Relaxed structures: CaLaPt4

One point defect at a time was put into CaLaPt4: Ca vacancy; Ca-on-La antisite; Pt vacancy. The perfect cell has 24 atoms. Its lattice was held, and the atoms relaxed.

CaLaPt4 (F-43m), relaxed in PBEsol:
{"group": "F-43m", "cell": {"a": 7.68}, "sites": [["Ca", "4a", 0, 0, 0], ["La", "4d", 0.25, 0.25, 0.75], ["Pt", "16e", 0.1255, 0.1255, 0.3745]]}

CaLaPt4 (F-43m), relaxed in r2SCAN+SOC:
{"group": "F-43m", "cell": {"a": 7.732}, "sites": [["Ca", "4a", 0, 0, 0], ["La", "4d", 0.25, 0.25, 0.75], ["Pt", "16e", 0.1255, 0.1255, 0.3745]]}

A neutral Ca vacancy in CaLaPt4 (F-43m), 24-atom cell, relaxed in r2SCAN:
{"group": "P-43m", "cell": {"a": 7.741}, "sites": [["Ca", "3c", 0, 0.5, 0.5], ["La", "4e", 0.2237, 0.2237, 0.7763], ["Pt", "4e", 0.377, 0.377, 0.377], ["Pt", "12i", 0.1303, 0.1303, 0.3807]]}

A neutral Ca vacancy in CaLaPt4 (F-43m), 24-atom cell, relaxed in PBEsol:
{"group": "P-43m", "cell": {"a": 7.68}, "sites": [["Ca", "3c", 0, 0.5, 0.5], ["La", "4e", 0.2271, 0.2271, 0.7729], ["Pt", "4e", 0.3765, 0.3765, 0.3765], ["Pt", "12i", 0.1292, 0.1292, 0.3794]]}

A neutral Ca vacancy in CaLaPt4 (F-43m), 24-atom cell, relaxed in r2SCAN+SOC:
{"group": "P-43m", "cell": {"a": 7.732}, "sites": [["Ca", "3c", 0, 0.5, 0.5], ["La", "4e", 0.2241, 0.2241, 0.7759], ["Pt", "4e", 0.377, 0.377, 0.377], ["Pt", "12i", 0.1304, 0.1304, 0.3808]]}

A neutral Ca-on-La antisite in CaLaPt4 (F-43m), 24-atom cell, relaxed in r2SCAN:
{"group": "P-43m", "cell": {"a": 7.741}, "sites": [["Ca", "1a", 0, 0, 0], ["Ca", "4e", 0.244, 0.244, 0.244], ["La", "3c", 0, 0.5, 0.5], ["Pt", "4e", 0.3757, 0.3757, 0.6243], ["Pt", "12i", 0.1245, 0.1245, 0.6253]]}

A neutral Ca-on-La antisite in CaLaPt4 (F-43m), 24-atom cell, relaxed in PBEsol:
{"group": "P-43m", "cell": {"a": 7.68}, "sites": [["Ca", "1a", 0, 0, 0], ["Ca", "4e", 0.2446, 0.2446, 0.2446], ["La", "3c", 0, 0.5, 0.5], ["Pt", "4e", 0.3757, 0.3757, 0.6243], ["Pt", "12i", 0.1247, 0.1247, 0.625]]}

A neutral Ca-on-La antisite in CaLaPt4 (F-43m), 24-atom cell, relaxed in r2SCAN+SOC:
{"group": "P-43m", "cell": {"a": 7.732}, "sites": [["Ca", "1a", 0, 0, 0], ["Ca", "4e", 0.2442, 0.2442, 0.2442], ["La", "3c", 0, 0.5, 0.5], ["Pt", "4e", 0.3757, 0.3757, 0.6243], ["Pt", "12i", 0.1243, 0.1243, 0.6255]]}

A neutral Pt vacancy in CaLaPt4 (F-43m), 24-atom cell, relaxed in r2SCAN:
{"group": "R3m", "cell": {"a": 10.947, "c": 13.408}, "sites": [["Ca", "3a", 0, 0, 0.0014], ["Ca", "9b", 0.1671, 0.3341, 0.3319], ["La", "3a", 0, 0, 0.753], ["La", "9b", 0.1695, 0.339, 0.0832], ["Pt", "9b", 0.0822, 0.1644, 0.5413], ["Pt", "9b", 0.163, 0.0815, 0.2093], ["Pt", "9b", 0.167, 0.334, 0.7079], ["Pt", "18c", 0.0819, 0.4145, "13/24"]]}

A neutral Pt vacancy in CaLaPt4 (F-43m), 24-atom cell, relaxed in PBEsol:
{"group": "R3m", "cell": {"a": 10.861, "c": 13.302}, "sites": [["Ca", "3a", 0, 0, 0.0009], ["Ca", "9b", 0.1669, 0.3338, 0.3322], ["La", "3a", 0, 0, 0.7527], ["La", "9b", 0.1691, 0.3381, 0.0834], ["Pt", "9b", 0.0822, 0.1643, 0.5416], ["Pt", "9b", 0.1631, 0.0816, 0.2088], ["Pt", "9b", 0.1669, 0.3338, 0.708], ["Pt", "18c", 0.0819, 0.4146, 0.5417]]}

A neutral Pt vacancy in CaLaPt4 (F-43m), 24-atom cell, relaxed in r2SCAN+SOC:
{"group": "R3m", "cell": {"a": 10.935, "c": 13.393}, "sites": [["Ca", "3a", 0, 0, 0.0011], ["Ca", "9b", 0.1671, 0.3342, 0.332], ["La", "3a", 0, 0, 0.7536], ["La", "9b", 0.1696, 0.3393, 0.0831], ["Pt", "9b", 0.0822, 0.1644, 0.5424], ["Pt", "9b", 0.1629, 0.0815, 0.2083], ["Pt", "9b", 0.1671, 0.3341, 0.7079], ["Pt", "18c", 0.0816, 0.4141, 0.5416]]}
